Relaxed structures: NiSbSe4

One point defect at a time was put into NiSbSe4: Sb-on-Ni antisite; Sb interstitial. The perfect cell has 24 atoms. Its lattice was held, and the atoms relaxed.

A neutral Sb-on-Ni antisite in NiSbSe4 (P2/m), 24-atom cell, relaxed in PBEsol (VASP):
{"group": "C2/m", "cell": {"a": 10.265, "b": 14.899, "c": 8.19, "beta": 127.3}, "sites": [["Ni", "2b", 0, 0.5, 0], ["Ni", "4g", 0, 0.2516, 0], ["Sb", "2a", 0, 0, 0], ["Sb", "8j", 0.2416, 0.3742, 0.4935], ["Se", "4i", 0.002, 0, 0.3331], ["Se", "4i", 0.0044, 0.5, 0.6874], ["Se", "8j", 0.0052, 0.2454, 0.3073], ["Se", "8j", 0.1844, 0.3777, 0.1225], ["Se", "8j", 0.2165, 0.1416, 0.1469]]}

A neutral Sb interstitial in NiSbSe4 (P2/m), 24-atom cell, relaxed in PBEsol (VASP):
25
Lattice="-5.0397 0 6.456 5.2244 0 6.5768 5.1321 7.4497 0.0604" pbc="T T T"
Se 1.648 1.52 1.012
Se -1.359 0.076 1.998
Se 3.574 3.725 2.06
Sb 0.214 1.819 3.303
Sb 5.205 5.573 3.347
Se 1.959 3.725 4.274
Se 6.778 7.386 4.629
Se 3.879 1.711 5.684
Se -1.149 1.892 5.659
Se 3.879 5.738 5.684
Ni 0.172 0.019 6.532
Ni 2.602 3.725 6.499
Ni 0.172 7.431 6.532
Ni -0.007 3.725 6.606
Sb 5.626 3.725 6.574
Se 1.34 1.929 7.353
Se 1.34 5.521 7.353
Se 6.873 5.929 7.589
Se 3.801 3.725 8.599
Se 3.865 7.374 8.575
Sb 0.165 1.877 9.803
Sb 5.438 5.631 9.88
Se 2.065 3.725 10.767
Se 1.738 0.063 11.085
Se 4.076 5.558 12.236
